Relaxed structures: BaNi3

Superlattices of BaNi3 and SrNi3 were built with (0001) interfaces. Each has n planes of Ba and then n of Sr, and n was varied. Each stands free: its atoms and lattice relaxed, so the two kinds of layer share one in-plane lattice. The two pure crystals are given unstrained, in the same structure.

BaNi3 (R-3m), relaxed in PBEsol (VASP):
{"group": "R-3m", "cell": {"a": 4.063, "c": 15.657}, "sites": [["Ba", "3a", 0, 0, 0], ["Ni", "3b", 0, 0, 0.5], ["Ni", "6c", 0, 0, 0.1814]]}

BaSrNi6 (R-3m), 2 + 2 superlattice, spin-polarized, relaxed in PBEsol (VASP) (doubtful: differences from other cells or methods may come from unequal k-meshes, smearings or other settings):
{"group": "R-3m", "cell": {"a": 4.04, "c": 61.519}, "sites": [["Ba", "6c", 0, 0, 0.1242], ["Ni", "3a", 0, 0, 0], ["Ni", "3b", 0, 0, 0.5], ["Ni", "6c", 0, 0, 0.0777], ["Ni", "6c", 0, 0, 0.1706], ["Ni", "6c", 0, 0, 0.2521], ["Ni", "6c", 0, 0, 0.3287], ["Ni", "6c", 0, 0, 0.4196], ["Sr", "6c", 0, 0, 0.3742]]}
